BaAu2Si (I41/amd)

The starting structure is a calculated one from the Alexandria database (agm002890784).

We optimised the atoms and lattice with plane-wave r2SCAN in VASP, keeping the symmetry. For comparison we relaxed it with PBEsol (VASP) and the machine-learned potential SevenNet-0.

Computing times, on virtual CPUs of a shared AMD EPYC server
Method | k-points | One run
r2SCAN (VASP) | 5×5×5 | not given
r2SCAN (GPAW) | 5×5×5 | 7.5 min on 6 CPUs
PBEsol (VASP) | 5×5×5 | not given
MS-B86bl (VASP) | 5×5×5 | not given
LAK (VASP) | 5×5×5 | not given
HSE06 (VASP) | 3×3×3 | not given
SevenNet-0 | n/a | under 1 s on 1 CPU
One run is the wall time to compute the 8-atom cell from scratch, at fixed geometry with those k-points, plus any analysis of its bands, orbitals and charges, which differs between methods.

The crystal is tetragonal (I41/amd). Its primitive cell in POSCAR format:
BaAu2Si
1.0
0 -5.3328 0
-5.3328 0 0
2.6664 -2.6664 -8.1247
Si Ba Au
2 2 4
Direct
0.25 0.25 0.5
0.5 0.5 0
0.75 0.75 0.5
0 0 0
0.375 0.375 0.25
0.875 0.375 0.75
0.375 0.875 0.25
0.375 0.375 0.75

Property | r2SCAN | PBEsol | SevenNet-0
Formation energy (eV/atom) | −0.565 | −0.486 | −0.567
Volume per atom (Å³) | 28.88 | 28.18 | 30.30
Bulk modulus (GPa) | n/a | 67 | n/a
Shear modulus (GPa) | n/a | 17 | n/a
Debye temperature from elasticity (K) | n/a | 159 | n/a
Highest TO phonon at Γ (cm⁻¹) | n/a | 437 | 397

It has no band gap in r2SCAN.

At 0 K, PBEsol finds no imaginary vibration at the zone centre, though SevenNet-0 finds it unstable against strain.